Crystal record: Tb2MnGe2 (C2/m)

The starting structure is that of Ho2CoGe2 (C2/m), with Ho replaced by Tb, and Co replaced by Mn.

VASP relaxed the atoms and the lattice in PBE, with PBE PAW potentials (Mn_pv, Ge_d, Tb_3), a 520 eV cutoff, Gaussian smearing of 0.1 eV and 7×7×3 k-points along the computed cell's own vectors. The spins are collinear and spin–orbit coupling is left out, so no moment has an orbital part. An atom's moment is the part within a sphere round it, so the atoms' moments needn't add up to the cell's. In a test, such moments on V to Ni lay typically 0.2 to 0.4 μB from measured ordered moments. In a test, a search of spin orders like the one below ended with antiparallel spins for three in four known antiferromagnets, and with parallel ones for seven in eight ferromagnets.

Computing times, on virtual CPUs of a shared Intel Xeon server
Method | k-points | Work | Runs | Total CPU time
PBE (VASP) | 7×7×3 | 1 cell of 10 atoms, relaxed | 11 | 9.4 h
A total includes any relaxation, mostly from another method's geometry, and further runs for band edges, spin states, other properties or references, whose cells and meshes can differ.

The 4f electrons of Tb are frozen in the core, as in Tb³⁺, so no computed moment includes theirs. By Hund's rules the free ion has 9 μB, from spin and orbit together, and a crystal's field can lower that. The PBE formation energy is against the pure elements, each relaxed by the same method, and has no fitted corrections. In a test on known compounds, such values lay typically 0.05 eV per atom from measured enthalpies, and over 0.18 in one case of ten. It doesn't show whether the crystal is stable against other compounds.

The crystal is monoclinic (C2/m). Its 10-atom cell in fractional coordinates:
a, b, c = 5.855, 5.855, 10.232 Å; α, β, γ = 115.91°, 115.91°, 42.69°
Mn 0.7238 0.7238 0.3677
Mn 0.2762 0.2762 0.6323
Ge 0.5133 0.5133 0.8785
Ge 0.4867 0.4867 0.1215
Ge 0.6445 0.6445 0.5668
Ge 0.3555 0.3555 0.4332
Tb 0.8148 0.8148 0.8925
Tb 0.1852 0.1852 0.1075
Tb 0.0044 0.0044 0.6749
Tb 0.9956 0.9956 0.3251

Spin moments in μB, without the 4f electrons of Tb, in the same order of atoms:
PBE: 3.07 −3.07 0.02 −0.02 0.00 0.00 0.15 −0.15 0.06 −0.06

Net spin moment of the 10-atom cell, without the 4f electrons of Tb: PBE gives 0.00 μB
Formation energy: PBE gives −0.680 eV/atom
Volume: PBE gives 21.00 Å³ per atom

In PBE the state given has antiparallel spins that cancel, and no gap or one of under 0.1 eV. Its spins started with sizes of 4 μB on Mn. The crystal was first relaxed from a start with parallel spins, and two other patterns of signs were then tried at that geometry. The lower lay 121 meV per atom of Mn below the first state, so it was relaxed in its turn and is the one given. The first had parallel spins, with a net moment of 5.13 μB for this cell. An order that wasn't tried may lie lower. The relaxation kept the symmetry of the atoms and their starting spins. Any distortions of under 0.02 Å were then averaged out.